Relaxed structures: NaLaSn2O6

The crystal structure of NaLaSn2O6 at 12 GPa was changed from P4/mmm to Imm2 or Fm-3m. The composition was held, and the atoms and the lattice relaxed at 12 GPa within each structure's symmetry.

NaLaSn2O6 (Imm2), at 12 GPa, relaxed in PBE (VASP):
{"group": "Imm2", "cell": {"a": 5.604, "b": 7.842, "c": 5.623}, "sites": [["La", "2b", 0, 0.5, 0.4852], ["Na", "2a", 0, 0, 0.5167], ["O", "2a", 0, 0, 0.1075], ["O", "2b", 0, 0.5, 0.896], ["O", "8e", 0.2491, 0.3084, 0.2494], ["Sn", "4d", 0, 0.2484, 0.9985]]}

NaLaSn2O6 (Fm-3m), at 12 GPa, relaxed in PBE (VASP):
{"group": "Fm-3m", "cell": {"a": 7.964}, "sites": [["La", "4b", 0, 0, 0.5], ["Na", "4a", 0, 0, 0], ["O", "24d", 0, 0.25, 0.25], ["Sn", "8c", 0.25, 0.25, 0.25]]}
